Relaxed structures: CdSiAs2

Biaxial strain was applied to CdSiAs2 in the (100) plane. Positive strain is tensile. The atoms and the rest of the lattice relaxed, so that the only stress is the imposed one.

CdSiAs2 (I-42d), -0.75% biaxial strain in the (100) plane, relaxed in HSE06 (VASP):
{"group": "I2_12_12_1", "cell": {"a": 5.869, "b": 5.957, "c": 10.866}, "sites": [["As", "4a", 0.2094, 0.5, 0.25], ["As", "4b", 0.25, 0.042, 0], ["Cd", "4c", 0, 0.25, 0.6243], ["Si", "4c", 0, 0.25, 0.1254]]}

CdSiAs2 (I-42d), -0.75% biaxial strain in the (100) plane, relaxed in PBEsol (VASP):
{"group": "I2_12_12_1", "cell": {"a": 5.84, "b": 5.93, "c": 10.897}, "sites": [["As", "4a", 0.2136, 0.5, 0.25], ["As", "4b", 0.25, 0.038, 0], ["Cd", "4c", 0, 0.25, 0.6242], ["Si", "4c", 0, 0.25, 0.1254]]}

CdSiAs2 (I-42d), -0.75% biaxial strain in the (100) plane, relaxed in r2SCAN (VASP):
{"group": "I2_12_12_1", "cell": {"a": 5.875, "b": 5.964, "c": 10.86}, "sites": [["As", "4a", 0.21, 0.5, 0.25], ["As", "4b", 0.25, 0.0415, 0], ["Cd", "4c", 0, 0.25, 0.6243], ["Si", "4c", 0, 0.25, 0.1254]]}

CdSiAs2 (I-42d), -1.5% biaxial strain in the (100) plane, relaxed in HSE06 (VASP):
{"group": "I2_12_12_1", "cell": {"a": 5.825, "b": 6.0, "c": 10.784}, "sites": [["As", "4a", 0.2101, 0.5, 0.25], ["As", "4b", 0.25, 0.0427, 0], ["Cd", "4c", 0, 0.25, 0.6236], ["Si", "4c", 0, 0.25, 0.1258]]}

CdSiAs2 (I-42d), -1.5% biaxial strain in the (100) plane, relaxed in PBEsol (VASP):
{"group": "I2_12_12_1", "cell": {"a": 5.796, "b": 5.976, "c": 10.815}, "sites": [["As", "4a", 0.2144, 0.5, 0.25], ["As", "4b", 0.25, 0.0389, 0], ["Cd", "4c", 0, 0.25, 0.6234], ["Si", "4c", 0, 0.25, 0.1259]]}

CdSiAs2 (I-42d), -1.5% biaxial strain in the (100) plane, relaxed in r2SCAN (VASP):
{"group": "I2_12_12_1", "cell": {"a": 5.831, "b": 6.008, "c": 10.778}, "sites": [["As", "4a", 0.2107, 0.5, 0.25], ["As", "4b", 0.25, 0.0423, 0], ["Cd", "4c", 0, 0.25, 0.6235], ["Si", "4c", 0, 0.25, 0.1258]]}

CdSiAs2 (I-42d), -2.25% biaxial strain in the (100) plane, relaxed in HSE06 (VASP):
{"group": "I2_12_12_1", "cell": {"a": 5.78, "b": 6.043, "c": 10.702}, "sites": [["As", "4a", 0.2109, 0.5, 0.25], ["As", "4b", 0.25, 0.0435, 0], ["Cd", "4c", 0, 0.25, 0.6228], ["Si", "4c", 0, 0.25, 0.1262]]}

CdSiAs2 (I-42d), -2.25% biaxial strain in the (100) plane, relaxed in PBEsol (VASP):
{"group": "I2_12_12_1", "cell": {"a": 5.751, "b": 6.022, "c": 10.733}, "sites": [["As", "4a", 0.2153, 0.5, 0.25], ["As", "4b", 0.25, 0.0398, 0], ["Cd", "4c", 0, 0.25, 0.6225], ["Si", "4c", 0, 0.25, 0.1264]]}

CdSiAs2 (I-42d), -2.25% biaxial strain in the (100) plane, relaxed in r2SCAN (VASP):
{"group": "I2_12_12_1", "cell": {"a": 5.787, "b": 6.052, "c": 10.696}, "sites": [["As", "4a", 0.2115, 0.5, 0.25], ["As", "4b", 0.25, 0.0431, 0], ["Cd", "4c", 0, 0.25, 0.6226], ["Si", "4c", 0, 0.25, 0.1262]]}

CdSiAs2 (I-42d), -2.25% biaxial strain in the (100) plane, other dimensions held, relaxed in HSE06 (VASP):
{"group": "I2_12_12_1", "cell": {"a": 5.78, "b": 5.914, "c": 10.702}, "sites": [["As", "4a", 0.2106, 0.5, 0.25], ["As", "4b", 0.25, 0.0418, 0], ["Cd", "4c", 0, 0.25, 0.6238], ["Si", "4c", 0, 0.25, 0.1257]]}

CdSiAs2 (I-42d), -2.25% biaxial strain in the (100) plane, other dimensions held, relaxed in PBEsol (VASP):
{"group": "I2_12_12_1", "cell": {"a": 5.751, "b": 5.884, "c": 10.733}, "sites": [["As", "4a", 0.2146, 0.5, 0.25], ["As", "4b", 0.25, 0.0381, 0], ["Cd", "4c", 0, 0.25, 0.6237], ["Si", "4c", 0, 0.25, 0.1257]]}

CdSiAs2 (I-42d), -2.25% biaxial strain in the (100) plane, other dimensions held, relaxed in r2SCAN (VASP):
{"group": "I2_12_12_1", "cell": {"a": 5.787, "b": 5.92, "c": 10.696}, "sites": [["As", "4a", 0.211, 0.5, 0.25], ["As", "4b", 0.25, 0.0414, 0], ["Cd", "4c", 0, 0.25, 0.6237], ["Si", "4c", 0, 0.25, 0.1257]]}
